Relaxed structures: ZnAl2SnO6

Biaxial strain was applied to ZnAl2SnO6 in the (0001) plane. Positive strain is tensile. Indices refer to the conventional cell of the ordered crystal (P-3m1). The atoms and the rest of the lattice relaxed, so that the only stress is the imposed one.

ZnAl2SnO6 (P-3m1), -2% biaxial strain in the (0001) plane, relaxed in PBE+D3(BJ) (VASP):
{"group": "P-3m1", "cell": {"a": 3.05, "c": 13.91}, "sites": [["Al", "2d", "1/3", "2/3", 0.7057], ["O", "2c", 0, 0, 0.2543], ["O", "2d", "1/3", "2/3", 0.5828], ["O", "2d", "1/3", "2/3", 0.9215], ["Sn", "1a", 0, 0, 0], ["Zn", "1b", 0, 0, 0.5]]}

ZnAl2SnO6 (P-3m1), -1% biaxial strain in the (0001) plane, relaxed in PBE+D3(BJ) (VASP):
{"group": "P-3m1", "cell": {"a": 3.082, "c": 13.714}, "sites": [["Al", "2d", "1/3", "2/3", 0.7078], ["O", "2c", 0, 0, 0.2529], ["O", "2d", "1/3", "2/3", 0.583], ["O", "2d", "1/3", "2/3", 0.9215], ["Sn", "1a", 0, 0, 0], ["Zn", "1b", 0, 0, 0.5]]}

ZnAl2SnO6 (P-3m1), +1% biaxial strain in the (0001) plane, relaxed in PBE+D3(BJ) (VASP):
{"group": "P-3m1", "cell": {"a": 3.144, "c": 13.256}, "sites": [["Al", "2d", "1/3", "2/3", 0.7133], ["O", "2c", 0, 0, 0.2489], ["O", "2d", "1/3", "2/3", 0.5839], ["O", "2d", "1/3", "2/3", 0.9211], ["Sn", "1a", 0, 0, 0], ["Zn", "1b", 0, 0, 0.5]]}

ZnAl2SnO6 (P-3m1), +2% biaxial strain in the (0001) plane, relaxed in PBE+D3(BJ) (VASP):
{"group": "P-3m1", "cell": {"a": 3.175, "c": 12.968}, "sites": [["Al", "2d", "1/3", "2/3", 0.7173], ["O", "2c", 0, 0, 0.2461], ["O", "2d", "1/3", "2/3", 0.5847], ["O", "2d", "1/3", "2/3", 0.9206], ["Sn", "1a", 0, 0, 0], ["Zn", "1b", 0, 0, 0.5]]}

ZnAl2SnO6 (P-3m1), +2% biaxial strain in the (0001) plane, other dimensions held, relaxed in PBE+D3(BJ) (VASP):
{"group": "P-3m1", "cell": {"a": 3.175, "c": 13.504}, "sites": [["Al", "2d", "1/3", "2/3", 0.7096], ["O", "2c", 0, 0, 0.2534], ["O", "2d", "1/3", "2/3", 0.5822], ["O", "2d", "1/3", "2/3", 0.9231], ["Sn", "1a", 0, 0, 0], ["Zn", "1b", 0, 0, 0.5]]}
